Relaxed structures: CoCu3In2

In CoCu3In2, every Cu atom was replaced by Ni, Pd or Au. Each began in the structure of CoCu3In2, and the atoms and the lattice relaxed within its symmetry.

CoPd3In2 (Cm), held on the lattice of CoCu3In2, spin-polarized, relaxed in PBEsol (VASP):
{"group": "Cm", "cell": {"a": 11.791, "b": 3.848, "c": 7.633, "beta": 92.35}, "sites": [["Co", "2a", 0.328, 0, 0.0186], ["Co", "2a", 0.3345, 0.5, 0.2468], ["In", "2a", 0.1663, 0, 0.7339], ["In", "2a", 0.1791, 0.5, 0.016], ["In", "2a", 0.3428, 0, 0.4878], ["In", "2a", 0.4809, 0.5, 0.0098], ["Pd", "2a", 0.0044, 0.5, 0.7657], ["Pd", "2a", 0.1689, 0, 0.2474], ["Pd", "2a", 0.1694, 0.5, 0.4878], ["Pd", "2a", 0.3303, 0.5, 0.7514], ["Pd", "2a", 0.4972, 0, 0.2428], ["Pd", "2a", 0.4982, 0.5, 0.4918]]}
